Relaxed structures: ZrWO4

One point defect at a time was put into ZrWO4: Zr-on-W antisite; Zr interstitial; Ne interstitial. The perfect cell has 24 atoms. Its lattice was held, and the atoms relaxed.

A neutral Zr-on-W antisite in ZrWO4 (I41/amd), 24-atom cell, relaxed in r2SCAN:
{"group": "C222", "cell": {"a": 7.027, "b": 10.109, "c": 7.027}, "sites": [["O", "8l", 0.003, 0.1266, 0.7483], ["O", "8l", 0.0074, 0.3754, 0.7421], ["O", "8l", 0.2426, 0.3755, 0.5083], ["O", "8l", 0.2485, 0.3732, 0.9984], ["W", "2c", 0, 0.5, 0.5], ["W", "4k", 0.25, 0.25, 0.7468], ["Zr", "2a", 0, 0, 0], ["Zr", "2b", 0, 0.5, 0], ["Zr", "2d", 0, 0, 0.5], ["Zr", "4k", 0.25, 0.25, 0.2517]]}

A neutral Zr-on-W antisite in ZrWO4 (I41/amd), 24-atom cell, relaxed in PBEsol:
{"group": "C222", "cell": {"a": 6.994, "b": 10.072, "c": 6.994}, "sites": [["O", "8l", 0.0037, 0.1269, 0.7484], ["O", "8l", 0.0079, 0.3752, 0.742], ["O", "8l", 0.2424, 0.3754, 0.509], ["O", "8l", 0.2485, 0.373, 0.9979], ["W", "2c", 0, 0.5, 0.5], ["W", "4k", 0.25, 0.25, 0.7479], ["Zr", "2a", 0, 0, 0], ["Zr", "2b", 0, 0.5, 0], ["Zr", "2d", 0, 0, 0.5], ["Zr", "4k", 0.25, 0.25, 0.2524]]}

A neutral Ne interstitial in ZrWO4 (I41/amd), 24-atom cell, relaxed in r2SCAN:
25
Lattice="2.4844 2.4844 -5.0545 2.4844 2.4844 5.0545 4.9689 -4.9689 0" pbc="T T T"
W 2.484 2.484 -5.024
O 6.322 -1.275 -3.823
O 3.616 1.275 -3.823
Ne 4.969 0 -2.627
O 8.726 -1.165 -1.253
O 1.212 1.165 -1.253
O 3.685 -1.229 -1.25
O 6.238 -1.212 -1.224
O 3.7 1.212 -1.224
O 6.253 1.229 -1.25
Zr 2.484 2.484 -0.031
W 4.969 0 0.058
O 3.843 -1.203 1.249
O 6.095 1.203 1.249
O 6.182 -3.716 1.253
O 6.165 -1.245 1.278
O 3.773 1.245 1.278
O 3.756 3.716 1.253
W 5.054 -2.496 2.524
Zr 2.496 0.031 2.536
Zr 7.442 -0.031 2.536
W 4.884 2.496 2.524
O 6.222 -1.301 3.785
O 3.716 1.301 3.785
Zr 4.969 0 4.991

A neutral Ne interstitial in ZrWO4 (I41/amd), 24-atom cell, relaxed in PBEsol:
25
Lattice="2.4726 2.4726 -5.0362 2.4726 2.4726 5.0362 4.9452 -4.9452 0" pbc="T T T"
W 2.473 2.473 -5.004
O 6.294 -1.264 -3.807
O 3.596 1.264 -3.807
Ne 4.945 0 -2.622
O 3.666 -1.213 -1.246
O 6.211 -1.196 -1.221
O 8.685 -1.157 -1.245
O 1.205 1.157 -1.245
O 3.68 1.196 -1.221
O 6.225 1.213 -1.246
Zr 2.473 2.473 -0.034
W 4.945 0 0.053
O 6.147 -3.699 1.246
O 3.829 -1.2 1.248
O 6.061 1.2 1.248
O 3.744 3.699 1.246
O 6.133 -1.238 1.27
O 3.757 1.238 1.27
W 5.031 -2.485 2.517
Zr 2.48 0.035 2.525
Zr 7.411 -0.035 2.525
W 4.859 2.485 2.517
O 6.194 -1.299 3.774
O 3.697 1.299 3.774
Zr 4.945 0 4.972
